Relaxed structures: HgO

In HgO, one Hg atom in 16 was replaced by Mn or Fe. All runs used one cell of 32 atoms, in which the atoms and the lattice relaxed.

HgO (Pnma), relaxed in r2SCAN+rVV10:
{"group": "Pnma", "cell": {"a": 6.641, "b": 5.485, "c": 3.517}, "sites": [["Hg", "4c", 0.1144, 0.75, 0.7509], ["O", "4c", 0.1365, 0.25, 0.914]]}

Mn substituting for Hg in HgO (Pnma), 1 in 16, spin-polarized, relaxed in r2SCAN+rVV10:
32
Lattice="-6.7134 5.3042 -0.1204 6.7134 5.3042 0.1204 -0.1383 -5.3042 -6.9742" pbc="T T T"
O -1.148 -1.326 -6.672
O -1.279 3.978 -6.693
Hg -4.219 1.433 -6.106
Hg 2.495 1.219 -5.986
Hg -0.879 1.418 -6.014
Hg 5.834 1.234 -5.894
O 2.506 -1.326 -5.508
O 2.54 3.978 -5.471
O -2.556 1.969 -4.876
O 4.157 0.683 -4.755
Mn -2.508 3.978 -4.793
Hg -2.534 -1.326 -4.396
Hg 0.757 3.978 -4.424
Hg 0.846 -1.326 -4.302
O 0.861 1.357 -3.756
O 0.861 6.599 -3.756
O -1.118 3.978 -3.573
O -0.896 -1.326 -3.193
Hg -4.186 1.363 -2.646
Hg -0.822 1.384 -2.574
Hg -0.822 6.572 -2.574
Hg 2.528 1.289 -2.526
O -4.377 3.978 -2.144
O 2.279 3.978 -2.12
O -2.51 1.339 -1.411
O -2.51 6.618 -1.411
Hg -2.685 3.978 -0.933
Hg 0.65 3.978 -0.887
Hg 3.971 3.978 -0.92
Hg 0.645 9.282 -0.831
O 0.952 1.311 -0.222
O 0.952 6.645 -0.222

Mn substituting for Hg in HgO (Pnma), 1 in 16, spin-polarized, relaxed in rVV10:
32
Lattice="-6.8487 5.3742 -0.132 6.8487 5.3742 0.132 -0.1493 -5.3742 -7.1905" pbc="T T T"
O -1.18 -1.344 -6.882
O -1.355 4.031 -6.886
Hg -4.311 1.456 -6.303
Hg 2.538 1.231 -6.171
Hg -0.906 1.409 -6.205
Hg 5.943 1.278 -6.073
O 2.57 -1.344 -5.64
O 2.625 4.031 -5.625
O -2.61 2.006 -5.039
Mn -2.543 4.031 -4.989
O 4.238 0.681 -4.907
Hg 0.79 4.031 -4.56
Hg -2.564 -1.344 -4.525
Hg 0.884 -1.344 -4.391
O 0.874 1.384 -3.873
O 0.874 6.677 -3.873
O -1.16 4.031 -3.754
O -0.912 -1.344 -3.275
Hg -4.278 1.392 -2.741
Hg -0.85 1.416 -2.671
Hg -0.85 6.646 -2.671
Hg 2.57 1.295 -2.609
O -4.495 4.031 -2.172
O 2.32 4.031 -2.186
O -2.568 1.371 -1.478
O -2.568 6.691 -1.478
Hg 4.043 4.031 -0.953
Hg -2.755 4.031 -0.946
Hg 0.664 4.031 -0.913
Hg 0.636 9.405 -0.815
O 0.973 1.341 -0.222
O 0.973 6.721 -0.222

Fe substituting for Hg in HgO (Pnma), 1 in 16, spin-polarized, relaxed in r2SCAN+rVV10:
32
Lattice="-6.7264 5.3189 -0.0694 6.7264 5.3189 0.0694 -0.0796 -5.3189 -7.0025" pbc="T T T"
O -1.094 -1.33 -6.715
O -1.324 3.989 -6.649
Hg -0.766 -3.969 -6.069
Hg 2.597 1.214 -6.057
Hg -0.766 1.309 -6.069
Hg -4.13 1.445 -6.127
O 2.575 3.989 -5.497
O 2.599 -1.33 -5.336
O -2.437 1.813 -4.955
O 4.289 0.847 -4.885
Fe -2.315 3.989 -4.921
Hg -2.507 -1.33 -4.377
Hg 0.811 3.989 -4.4
Hg 0.886 -1.33 -4.23
O 0.855 1.368 -3.79
O 0.855 6.611 -3.79
O -1.089 3.989 -3.534
O -0.883 -1.33 -3.15
Hg -4.195 1.39 -2.662
Hg 2.531 1.27 -2.592
Hg -0.83 1.386 -2.609
Hg -0.83 6.592 -2.609
O 2.251 3.989 -2.179
O -4.468 3.989 -2.007
O -2.516 1.332 -1.45
O -2.516 6.646 -1.45
Hg 3.925 3.989 -0.967
Hg -2.729 3.989 -0.887
Hg 0.626 3.989 -0.935
Hg 0.595 9.308 -0.72
O 1 1.353 -0.248
O 1 6.626 -0.248

Fe substituting for Hg in HgO (Pnma), 1 in 16, spin-polarized, relaxed in rVV10:
32
Lattice="-6.8501 5.4141 -0.0801 6.8501 5.4141 0.0801 -0.09 -5.4141 -7.2099" pbc="T T T"
O -1.119 -1.354 -6.938
O -1.37 4.061 -6.82
Hg -0.794 -4.013 -6.252
Hg -0.794 1.306 -6.252
Hg -4.216 1.459 -6.31
Hg 2.635 1.248 -6.23
O 2.639 4.061 -5.658
O 2.669 -1.354 -5.455
O -2.494 1.819 -5.109
Fe -2.363 4.061 -5.075
O 4.356 0.888 -5.029
Hg -2.541 -1.354 -4.514
Hg 0.836 4.061 -4.528
Hg 0.918 -1.354 -4.324
O 0.856 1.408 -3.901
O 0.856 6.713 -3.901
O -1.131 4.061 -3.688
O -0.901 -1.354 -3.239
Hg 2.56 1.296 -2.666
Hg -4.29 1.411 -2.746
Hg -0.866 1.416 -2.702
Hg -0.866 6.705 -2.702
O 2.311 4.061 -2.24
O -4.565 4.061 -2.059
O -2.577 1.361 -1.509
O -2.577 6.76 -1.509
Hg 0.652 4.061 -0.968
Hg 4.017 4.061 -0.992
Hg -2.78 4.061 -0.926
Hg 0.606 9.475 -0.708
O 1.021 1.381 -0.245
O 1.021 6.74 -0.245
